Relaxed structures: Ir2AuZn3

One point defect at a time was put into Ir2AuZn3: Ir vacancy; Zn-on-Ir antisite; Au-on-Ir antisite. The perfect cell has 24 atoms. Its lattice was held, and the atoms relaxed.

Ir2AuZn3 (Cmmm), relaxed in PBEsol:
{"group": "Cmmm", "cell": {"a": 4.2, "b": 12.652, "c": 3.137}, "sites": [["Au", "2a", 0, 0, 0], ["Ir", "4i", 0, 0.3377, 0], ["Zn", "2c", 0, 0.5, 0.5], ["Zn", "4j", 0, 0.1742, 0.5]]}

A neutral Ir vacancy in Ir2AuZn3 (Cmmm), 24-atom cell, relaxed in r2SCAN (doubtful: the result may have an error that comes from the set-up or the analysis):
23
Lattice="2.1094 -6.36 3.1469 2.1094 6.36 3.1469 -4.2188 0 6.2937" pbc="T T T"
Au 0 -0.088 3.147
Ir 2.074 2.025 3.144
Zn 2.182 4.148 4.628
Zn 2.109 -4.151 4.715
Zn 2.107 0.012 4.743
Zn 0 2.209 4.726
Zn -0.073 -2.212 4.813
Zn -2.109 -0.099 4.768
Ir 0.036 -4.335 6.296
Ir 2.109 -2.069 6.294
Au 0.006 0.033 6.314
Ir -2.109 2.025 6.294
Ir 2.109 2.164 6.294
Ir -0.014 4.295 6.275
Zn -2.107 -4.018 7.77
Zn -0.051 -2.234 7.836
Zn -2.11 -0.099 7.819
Zn 2.112 0.012 7.844
Zn -2.059 4.126 7.899
Zn -0.002 2.342 7.964
Au -2.115 -6.327 9.421
Au 0 0.009 9.441
Ir -2.095 -2.065 9.46

A neutral Ir vacancy in Ir2AuZn3 (Cmmm), 24-atom cell, relaxed in PBEsol (doubtful: the result may have an error that comes from the set-up or the analysis):
23
Lattice="2.1 -6.3259 3.1365 2.1 6.3259 3.1365 -4.2006 0 6.2734" pbc="T T T"
Au 0 -0.089 3.137
Ir 2.062 2.01 3.127
Ir 2.112 -2.061 3.173
Zn 2.184 4.136 4.602
Zn 2.098 -4.143 4.703
Zn 2.093 0.014 4.729
Zn 0.002 2.182 4.707
Zn -0.085 -2.19 4.808
Zn -2.096 -0.11 4.759
Ir -0.012 4.265 6.237
Ir 0.038 -4.316 6.283
Ir 2.1 -2.064 6.273
Au 0.01 0.045 6.302
Ir -2.1 2.022 6.273
Ir 2.1 2.162 6.273
Zn -2.1 -3.999 7.743
Zn -0.063 -2.211 7.804
Zn -2.105 -0.11 7.788
Zn 2.106 0.014 7.817
Zn -0.001 2.327 7.94
Zn -2.038 4.115 7.879
Au -2.111 -6.281 9.381
Au 0 0.008 9.41

A neutral Zn-on-Ir antisite in Ir2AuZn3 (Cmmm), 24-atom cell, relaxed in r2SCAN (doubtful: the result may have an error that comes from the set-up or the analysis):
24
Lattice="2.1094 -6.36 3.1469 2.1094 6.36 3.1469 -4.2188 0 6.2937" pbc="T T T"
Au 0.005 -0.033 0.024
Au 0 0.004 3.147
Zn 2.111 -4.12 4.717
Zn 0.048 -2.21 4.686
Zn -2.117 0.028 4.722
Zn 2.116 0.004 4.713
Zn -0.001 2.24 4.723
Zn 2.061 4.15 4.755
Ir -0.029 -4.252 6.275
Zn -2.109 -2.204 6.294
Ir 2.109 -2.056 6.294
Au -0.005 -0.033 6.269
Ir -2.109 2.05 6.294
Ir 2.109 2.091 6.294
Ir -0.02 4.318 6.383
Zn -0.003 2.173 7.822
Zn -2.159 4.142 7.846
Zn -2.107 -4.187 7.912
Zn 0.05 -2.218 7.888
Zn -2.102 0.028 7.865
Zn 2.103 0.004 7.874
Ir -2.09 -2.042 9.351
Au 0 0.014 9.441
Ir -2.081 2.108 9.459

A neutral Zn-on-Ir antisite in Ir2AuZn3 (Cmmm), 24-atom cell, relaxed in PBEsol (doubtful: the result may have an error that comes from the set-up or the analysis):
24
Lattice="2.1 -6.3259 3.1365 2.1 6.3259 3.1365 -4.2006 0 6.2734" pbc="T T T"
Au 0.003 -0.025 0.024
Au 0 0.001 3.137
Zn 2.102 -4.11 4.704
Zn 0.04 -2.188 4.677
Zn -2.108 0.021 4.71
Zn 2.107 0.005 4.699
Zn -0.002 2.216 4.706
Zn 2.06 4.138 4.733
Au -0.003 -0.025 6.25
Ir -0.026 -4.23 6.257
Zn -2.1 -2.189 6.273
Ir 2.1 -2.05 6.273
Ir -2.1 2.046 6.273
Ir 2.1 2.087 6.273
Ir -0.019 4.286 6.348
Zn -2.093 0.021 7.837
Zn 2.093 0.005 7.848
Zn -0.003 2.158 7.802
Zn -2.142 4.13 7.826
Zn -2.098 -4.168 7.881
Zn 0.041 -2.196 7.857
Ir -2.082 -2.04 9.335
Au 0 0.011 9.41
Ir -2.075 2.096 9.426

A neutral Au-on-Ir antisite in Ir2AuZn3 (Cmmm), 24-atom cell, relaxed in r2SCAN (doubtful: the result may have an error that comes from the set-up or the analysis):
24
Lattice="2.1094 -6.36 3.1469 2.1094 6.36 3.1469 -4.2188 0 6.2937" pbc="T T T"
Au 0 -0.008 3.147
Ir 2.104 2.076 3.169
Au 2.098 6.354 3.168
Zn 2.113 -4.124 4.714
Zn 0.055 -2.227 4.682
Zn -2.116 0.047 4.702
Zn 2.117 -0.008 4.709
Zn -0.004 2.236 4.727
Zn 2.054 4.133 4.759
Ir 0.006 -4.284 6.272
Au -2.109 -2.088 6.294
Ir 2.109 -2.054 6.294
Au 0.012 -0.006 6.272
Ir -2.109 2.051 6.294
Ir 2.109 2.066 6.294
Ir -0.013 4.31 6.353
Zn -0.003 2.177 7.839
Zn -2.164 4.129 7.843
Zn -2.106 -4.183 7.895
Zn 0.055 -2.231 7.891
Zn -2.103 0.047 7.886
Zn 2.102 -0.008 7.879
Ir -2.097 -2.05 9.381
Au 0 0.005 9.441

A neutral Au-on-Ir antisite in Ir2AuZn3 (Cmmm), 24-atom cell, relaxed in PBEsol (doubtful: the result may have an error that comes from the set-up or the analysis):
24
Lattice="2.1 -6.3259 3.1365 2.1 6.3259 3.1365 -4.2006 0 6.2734" pbc="T T T"
Au -0.011 -0.006 0.021
Au 0 -0.005 3.137
Ir 2.094 2.07 3.157
Zn 2.104 -4.113 4.698
Zn 0.05 -2.203 4.67
Zn -2.107 0.043 4.689
Zn 2.107 -0.008 4.695
Zn -0.004 2.213 4.712
Zn 2.05 4.123 4.74
Ir 0.005 -4.256 6.252
Au -2.1 -2.082 6.273
Ir 2.1 -2.05 6.273
Au 0.01 -0.006 6.252
Ir -2.1 2.048 6.273
Ir 2.1 2.06 6.273
Ir -0.012 4.28 6.328
Zn -0.004 2.158 7.816
Zn -2.15 4.119 7.821
Zn -2.097 -4.168 7.867
Zn 0.049 -2.207 7.862
Zn -2.094 0.043 7.858
Zn 2.092 -0.008 7.851
Ir -2.089 -2.046 9.355
Au 0 0.003 9.41
